Magnetic moments of RbCrMo2O8 (P-3)

The starting structure is that of RbFeMo2O8 (P-3), with Fe replaced by Cr.

VASP relaxed the atoms and the lattice in PBE+U, with PBE PAW potentials (O, Cr_pv, Rb_sv, Mo_pv), a 520 eV cutoff, Gaussian smearing of 0.05 eV, U = 3.7 eV on Cr d, U = 4.38 eV on Mo d and 5×5×3 k-points along the computed cell's own vectors. r2SCAN was run once at that geometry, with no U, from the same starting spins. Its potential for Cr has the 3p shell in the core. The spins are collinear and spin–orbit coupling is left out, so no moment has an orbital part. An atom's moment is the part within a sphere round it, so the atoms' moments needn't add up to the cell's. In a test, such moments on V to Ni lay typically 0.2 to 0.4 μB from measured ordered moments. In a test, a search of spin orders like the one below ended with antiparallel spins for three in four known antiferromagnets, and with parallel ones for seven in eight ferromagnets.

Computing times, on virtual CPUs of a shared server
Method | k-points | Work | Runs | Total CPU time
PBE+U (VASP) | 5×5×3 | 1 cell of 12 atoms, relaxed | 6 | 5.1 h
r2SCAN (VASP) | 5×5×3 | 1 cell of 12 atoms, fixed geometry | 1 | 12 min
A total includes any relaxation, mostly from another method's geometry, and further runs for band edges, spin states, other properties or references, whose cells and meshes can differ.

The PBE+U formation energy is against the pure elements, each relaxed by the same method but with no U on Cr or Mo. It includes the fitted corrections of Wang et al. (2021) that the Materials Project uses: −0.687 eV for each O, −1.999 eV for each Cr and −3.202 eV for each Mo. In a test on known compounds, such values lay typically 0.05 eV per atom from measured enthalpies, and over 0.18 in one case of ten. It doesn't show whether the crystal is stable against other compounds.

The crystal is trigonal, P-3 (No. 147), with a = 5.681 Å, c = 7.855 Å. These and the sites are of the conventional cell, and the computed one has 12 atoms.

Element | Site | Position | Spin moment in PBE+U (μB) | Spin moment in r2SCAN (μB)
O | 2d | 1/3, 2/3, 0.4378 | 0.01 | 0.02
O | 6g | 0.2048, 0.3234, 0.1506 | −0.01 | −0.01
Cr | 1a | 0, 0, 0 | 2.88 | 2.81
Rb | 1b | 0, 0, 1/2 | 0.00 | 0.00
Mo | 2d | 1/3, 2/3, 0.2184 | 0.04 | 0.04

Net spin moment of the 12-atom cell: PBE+U gives 3.00 μB, r2SCAN gives 3.00 μB
Formation energy: PBE+U gives −2.218 eV/atom
Volume: PBE+U gives 18.29 Å³ per atom

In PBE+U the state given has parallel spins, and a gap at the computed k-points. Its spins started with sizes of 4 μB on Cr and 1 μB on Mo. The crystal was first relaxed from a start with parallel spins, and two other patterns of signs were then tried at that geometry. The first state is the one given. The nearest other had antiparallel spins that cancel, and lay within 1 meV per atom of Cr of it, above or below. So small a difference leaves the true order open. The relaxation kept the symmetry of the atoms and their starting spins. Any distortions of under 0.02 Å were then averaged out.